Relaxed structures: KTl

In KTl, one Tl atom in 16 (site 1 of 2) was replaced by Au or Pb. All runs used one cell of 32 atoms, in which the atoms and the lattice relaxed.

KTl (P63/mmc), relaxed in r2SCAN:
{"group": "P6_3/mmc", "cell": {"a": 5.384, "c": 12.414}, "sites": [["K", "4f", "1/3", "2/3", 0.0916], ["Tl", "2b", 0, 0, 0.25], ["Tl", "2d", "1/3", "2/3", 0.75]]}

KTl (P63/mmc), relaxed in PBEsol:
{"group": "P6_3/mmc", "cell": {"a": 5.34, "c": 12.338}, "sites": [["K", "4f", "1/3", "2/3", 0.0917], ["Tl", "2b", 0, 0, 0.25], ["Tl", "2d", "1/3", "2/3", 0.75]]}

KTl (P63/mmc), relaxed in r2SCAN+rVV10:
{"group": "P6_3/mmc", "cell": {"a": 5.344, "c": 12.04}, "sites": [["K", "4f", "1/3", "2/3", 0.0884], ["Tl", "2b", 0, 0, 0.25], ["Tl", "2d", "1/3", "2/3", 0.75]]}

KTl (P63/mmc), relaxed in HSE06:
{"group": "P6_3/mmc", "cell": {"a": 5.388, "c": 12.986}, "sites": [["K", "4f", "1/3", "2/3", 0.5932], ["Tl", "2b", 0, 0, 0.25], ["Tl", "2c", "1/3", "2/3", 0.25]]}

KTl (P63/mmc), relaxed in HISS:
{"group": "P6_3/mmc", "cell": {"a": 5.345, "c": 13.197}, "sites": [["K", "4f", "1/3", "2/3", 0.0949], ["Tl", "2b", 0, 0, 0.25], ["Tl", "2d", "1/3", "2/3", 0.75]]}

Au substituting for Tl (site 1 of 2) in KTl (P63/mmc), 1 in 16, spin-polarized, relaxed in r2SCAN:
{"group": "P-6m2", "cell": {"a": 10.716, "c": 12.463}, "sites": [["Au", "1a", 0, 0, 0], ["K", "2h", "1/3", "2/3", 0.156], ["K", "2i", "2/3", "1/3", 0.3354], ["K", "6n", 0.1679, 0.3358, 0.3432], ["K", "6n", 0.3205, 0.1602, 0.1559], ["Tl", "1b", 0, 0, 0.5], ["Tl", "1d", "1/3", "2/3", 0.5], ["Tl", "1e", "2/3", "1/3", 0], ["Tl", "3j", 0.163, 0.3259, 0], ["Tl", "3j", 0.5014, 0.0029, 0], ["Tl", "3k", 0.3341, 0.167, 0.5], ["Tl", "3k", 0.5007, 0.0015, 0.5]]}

Au substituting for Tl (site 1 of 2) in KTl (P63/mmc), 1 in 16, spin-polarized, relaxed in PBEsol (doubtful):
{"group": "P-6m2", "cell": {"a": 10.615, "c": 12.447}, "sites": [["Au", "1a", 0, 0, 0], ["K", "2h", "1/3", "2/3", 0.1538], ["K", "2i", "2/3", "1/3", 0.3344], ["K", "6n", 0.1679, 0.3358, 0.3426], ["K", "6n", 0.3201, 0.1601, 0.1543], ["Tl", "1b", 0, 0, 0.5], ["Tl", "1d", "1/3", "2/3", 0.5], ["Tl", "1e", "2/3", "1/3", 0], ["Tl", "3j", 0.1615, 0.3231, 0], ["Tl", "3j", 0.5004, 0.0008, 0], ["Tl", "3k", 0.3342, 0.1671, 0.5], ["Tl", "3k", 0.5009, 0.0018, 0.5]]}

Au substituting for Tl (site 1 of 2) in KTl (P63/mmc), 1 in 16, spin-polarized, relaxed in r2SCAN+rVV10:
{"group": "P-6m2", "cell": {"a": 10.638, "c": 12.084}, "sites": [["Au", "1a", 0, 0, 0], ["K", "2h", "1/3", "2/3", 0.1593], ["K", "2i", "2/3", "1/3", 0.3322], ["K", "6n", 0.1678, 0.3357, 0.34], ["K", "6n", 0.3209, 0.1605, 0.1594], ["Tl", "1b", 0, 0, 0.5], ["Tl", "1d", "1/3", "2/3", 0.5], ["Tl", "1e", "2/3", "1/3", 0], ["Tl", "3j", 0.1628, 0.3256, 0], ["Tl", "3j", 0.5013, 0.0025, 0], ["Tl", "3k", 0.334, 0.167, 0.5], ["Tl", "3k", 0.5007, 0.0014, 0.5]]}

Pb substituting for Tl (site 1 of 2) in KTl (P63/mmc), 1 in 16, spin-polarized, relaxed in r2SCAN (doubtful):
{"group": "P-6m2", "cell": {"a": 10.804, "c": 12.232}, "sites": [["K", "2h", "1/3", "2/3", 0.1625], ["K", "2i", "2/3", "1/3", 0.3433], ["K", "6n", 0.1663, 0.3325, 0.3428], ["K", "6n", 0.3352, 0.1676, 0.161], ["Pb", "1a", 0, 0, 0], ["Tl", "1b", 0, 0, 0.5], ["Tl", "1d", "1/3", "2/3", 0.5], ["Tl", "1e", "2/3", "1/3", 0], ["Tl", "3j", 0.17, 0.34, 0], ["Tl", "3j", 0.5008, 0.0016, 0], ["Tl", "3k", 0.3336, 0.1668, 0.5], ["Tl", "3k", 0.5, 0.0001, 0.5]]}

Pb substituting for Tl (site 1 of 2) in KTl (P63/mmc), 1 in 16, spin-polarized, relaxed in PBEsol:
{"group": "P-6m2", "cell": {"a": 10.713, "c": 12.243}, "sites": [["K", "2h", "1/3", "2/3", 0.1618], ["K", "2i", "2/3", "1/3", 0.3405], ["K", "6n", 0.166, 0.332, 0.3405], ["K", "6n", 0.335, 0.1675, 0.1579], ["Pb", "1a", 0, 0, 0], ["Tl", "1b", 0, 0, 0.5], ["Tl", "1d", "1/3", "2/3", 0.5], ["Tl", "1e", "2/3", "1/3", 0], ["Tl", "3j", 0.0003, 0.5002, 0], ["Tl", "3j", 0.1709, 0.3419, 0], ["Tl", "3k", 0.3342, 0.1671, 0.5], ["Tl", "3k", 0.5003, 0.0005, 0.5]]}

Pb substituting for Tl (site 1 of 2) in KTl (P63/mmc), 1 in 16, spin-polarized, relaxed in r2SCAN+rVV10:
{"group": "P-6m2", "cell": {"a": 10.723, "c": 11.876}, "sites": [["K", "2h", "1/3", "2/3", 0.1653], ["K", "2i", "2/3", "1/3", 0.3402], ["K", "6n", 0.1662, 0.3324, 0.3395], ["K", "6n", 0.3355, 0.1677, 0.1639], ["Pb", "1a", 0, 0, 0], ["Tl", "1b", 0, 0, 0.5], ["Tl", "1d", "1/3", "2/3", 0.5], ["Tl", "1e", "2/3", "1/3", 0], ["Tl", "3j", 0.17, 0.3399, 0], ["Tl", "3j", 0.5008, 0.0016, 0], ["Tl", "3k", 0.3336, 0.1668, 0.5], ["Tl", "3k", 0.5, 0.0001, 0.5]]}
